Trigonal In4SeS3 from first principles

This crystal was modelled from InSe (R3m) by replacing 75% of the Se by S in an ordered pattern. Its cell repeats the parent's along one axis only, so it is a superlattice, whose gap and energy can be far from those of a well-mixed alloy.

Method
We optimised the atoms and lattice with plane-wave PBE+D3(BJ), keeping the symmetry. We then ran the hybrid PBE0 on the result. For comparison we relaxed it with the machine-learned potential MACE-MPA-0+D3(BJ).

Computing times, on virtual CPUs of a shared Intel Xeon (Granite Rapids) server
Method | k-points | One run
PBE+D3(BJ) | 5×5×5 | 86 s on 1 CPU
r2SCAN+rVV10 | 5×5×5 | 52 s on 1 CPU
PBE0 | 3×3×3 | 3.1 min on 1 CPU
MACE-MPA-0+D3(BJ) | n/a | under 1 s on 1 CPU
One run is the wall time to compute the 8-atom cell from scratch, at fixed geometry with those k-points, plus any analysis of its bands, orbitals and charges, which differs between methods.

The formation energy's elemental references include the S8 molecule.

Structure
data_In4SeS3
_symmetry_space_group_name_H-M 'R3m'
_symmetry_Int_Tables_number 160
_cell_length_a 3.926
_cell_length_b 3.926
_cell_length_c 48.526
_cell_angle_alpha 90
_cell_angle_beta 90
_cell_angle_gamma 120
loop_
_atom_site_label
_atom_site_fract_x
_atom_site_fract_y
_atom_site_fract_z
S1 0 0 0.3096
S2 0 0 0.8069
S3 0 0 0.4149
Se1 0 0 0.9159
In1 0 0 0.0578
In2 0 0 0.555
In3 0 0 0.0002
In4 0 0 0.4974

Properties
Property | Method and value
Band gap (eV) | PBE+D3(BJ) gives 0.55, PBE0 gives 1.93
Formation energy (eV/atom) | PBE+D3(BJ) gives −0.562, MACE-MPA-0+D3(BJ) gives −0.578
Volume per atom (Å³) | PBE+D3(BJ) gives 26.99, MACE-MPA-0+D3(BJ) gives 27.87
Bulk modulus (GPa) | PBE+D3(BJ) gives 29, MACE-MPA-0+D3(BJ) gives 32
Harmonic-mean electron mass (m_e) | PBE+D3(BJ) gives 0.111
Harmonic-mean hole mass (m_e) | PBE+D3(BJ) gives 0.19

In PBE+D3(BJ) the gap is direct in this ordered cell.

Stability
At 0 K, PBE+D3(BJ) finds no imaginary vibration at the zone centre.